Relaxed structures: CdHg2Zn3Te6

One point defect at a time was put into CdHg2Zn3Te6: Cd-on-Te antisite (site 1 of 6); Cd-on-Hg antisite (site 1 of 2). The perfect cell has 24 atoms. Its lattice was held, and the atoms relaxed.

CdHg2Zn3Te6 (Pm), relaxed in r2SCAN (VASP):
{"group": "Pm", "cell": {"a": 7.784, "b": 4.47, "c": 10.977, "beta": 90.54}, "sites": [["Cd", "1a", 0.6645, 0, 0.6664], ["Hg", "1a", 0.3346, 0, 0.3326], ["Hg", "1a", 0.9991, 0, 0.9993], ["Te", "1a", 0.0124, 0, 0.742], ["Te", "1a", 0.3474, 0, 0.0757], ["Te", "1a", 0.6828, 0, 0.4098], ["Te", "1b", 0.1541, 0.5, 0.4243], ["Te", "1b", 0.4854, 0.5, 0.7572], ["Te", "1b", 0.8189, 0.5, 0.091], ["Zn", "1b", 0.1657, 0.5, 0.6674], ["Zn", "1b", 0.4998, 0.5, 0.0004], ["Zn", "1b", 0.8354, 0.5, 0.3338]]}

CdHg2Zn3Te6 (Pm), relaxed in PBEsol (VASP):
{"group": "Pm", "cell": {"a": 7.718, "b": 4.436, "c": 10.882, "beta": 90.43}, "sites": [["Cd", "1a", 0.6659, 0, 0.6667], ["Hg", "1a", 0.3335, 0, 0.3329], ["Hg", "1a", 0.9992, 0, 0.9994], ["Te", "1a", 0.0132, 0, 0.742], ["Te", "1a", 0.347, 0, 0.076], ["Te", "1a", 0.6812, 0, 0.4102], ["Te", "1b", 0.1531, 0.5, 0.4239], ["Te", "1b", 0.4868, 0.5, 0.757], ["Te", "1b", 0.8192, 0.5, 0.0908], ["Zn", "1b", 0.1673, 0.5, 0.667], ["Zn", "1b", 0.4999, 0.5, 0.0003], ["Zn", "1b", 0.8336, 0.5, 0.3338]]}

A neutral Cd-on-Te antisite (site 1 of 6) in CdHg2Zn3Te6 (Pm), 24-atom cell, relaxed in r2SCAN (VASP):
24
Lattice="0 -8.9404 0 7.7843 -4.4702 -0.0051 -0.0955 4.4702 10.9769" pbc="T T T"
Hg 0.254 -4.47 0.076
Zn 3.734 -10.883 0.205
Zn 3.734 -6.998 0.205
Te 7.731 -4.47 2.513
Te 4.052 -6.744 2.801
Te 4.052 -2.196 2.801
Te 7.712 -8.94 2.881
Zn 6.634 -6.579 3.623
Zn 6.634 -2.361 3.623
Cd 2.624 -4.47 3.663
Cd 2.475 0 3.757
Te 6.766 -6.564 6.31
Te 6.766 -2.376 6.31
Te 2.503 -4.47 6.508
Te 2.7 0 6.649
Hg 5.519 -8.94 7.111
Zn 1.421 -6.732 7.445
Hg 5.155 -4.47 7.387
Zn 1.421 -2.209 7.445
Hg 6.726 0 9.783
Te 1.245 -2.414 10.081
Te 1.245 2.414 10.081
Te 5.127 -4.47 10.215
Cd 3.819 0 10.183

A neutral Cd-on-Te antisite (site 1 of 6) in CdHg2Zn3Te6 (Pm), 24-atom cell, relaxed in PBEsol (VASP):
24
Lattice="0 -8.8729 0 7.7178 -4.4364 0.0019 -0.0848 4.4364 10.8816" pbc="T T T"
Hg 0.223 -4.436 0.065
Zn 3.761 -10.835 0.167
Zn 3.761 -6.91 0.167
Te 7.639 -4.436 2.487
Te 4.018 -6.68 2.757
Te 4.018 -2.193 2.757
Te 7.647 -8.873 2.856
Zn 6.561 -6.552 3.611
Cd 2.598 -4.436 3.646
Zn 6.561 -2.32 3.611
Cd 2.467 0 3.669
Te 6.681 -6.571 6.285
Te 6.681 -2.302 6.285
Te 2.486 -4.436 6.457
Te 2.663 0 6.554
Hg 5.436 -8.873 7.291
Hg 5.14 -4.436 7.277
Zn 1.397 -6.69 7.367
Zn 1.397 -2.183 7.367
Cd 3.783 0 9.917
Hg 6.751 0 9.924
Te 1.266 -2.389 9.998
Te 1.266 2.389 9.998
Te 5.11 -4.436 10.092

A neutral Cd-on-Hg antisite (site 1 of 2) in CdHg2Zn3Te6 (Pm), 24-atom cell, relaxed in r2SCAN (VASP):
24
Lattice="0 -8.9404 0 7.7843 -4.4702 -0.0051 -0.0955 4.4702 10.9769" pbc="T T T"
Hg 0.011 -4.47 0.006
Cd 0.004 0 0.005
Te 3.981 -6.707 2.663
Te 3.981 -2.234 2.663
Te 7.663 -8.94 2.828
Te 7.662 -4.47 2.818
Zn 6.463 -11.176 3.647
Zn 6.463 -6.704 3.647
Cd 2.575 -8.94 3.663
Cd 2.58 -4.47 3.661
Te 6.531 -6.705 6.315
Te 6.531 -2.235 6.315
Te 2.413 -4.47 6.477
Te 2.414 0 6.478
Hg 5.116 -4.47 7.323
Zn 1.219 -2.234 7.313
Hg 5.116 0 7.322
Zn 1.219 2.234 7.313
Te 1.321 -2.242 9.979
Te 1.321 2.242 9.979
Te 4.994 -4.47 10.143
Te 4.998 0 10.145
Zn 3.799 -6.707 10.968
Zn 3.799 -2.234 10.968

A neutral Cd-on-Hg antisite (site 1 of 2) in CdHg2Zn3Te6 (Pm), 24-atom cell, relaxed in PBEsol (VASP):
24
Lattice="0 -8.8729 0 7.7178 -4.4364 0.0019 -0.0848 4.4364 10.8816" pbc="T T T"
Hg 0.006 -4.436 0.008
Cd 0.002 0 0.001
Te 3.94 -6.656 2.647
Te 3.94 -2.217 2.647
Te 7.594 -8.873 2.81
Te 7.592 -4.436 2.797
Cd 2.546 -8.873 3.627
Zn 6.4 -6.653 3.625
Cd 2.551 -4.436 3.627
Zn 6.4 -2.22 3.625
Te 6.489 -6.654 6.27
Te 6.489 -2.219 6.27
Te 2.412 -4.436 6.419
Te 2.413 0 6.418
Hg 5.09 -4.436 7.261
Zn 1.23 -2.217 7.251
Hg 5.09 0 7.261
Zn 1.23 2.217 7.251
Te 1.314 -2.224 9.896
Te 1.314 2.224 9.896
Te 4.96 -4.436 10.057
Te 4.964 0 10.059
Zn 3.772 -2.217 10.879
Zn 3.772 2.217 10.879
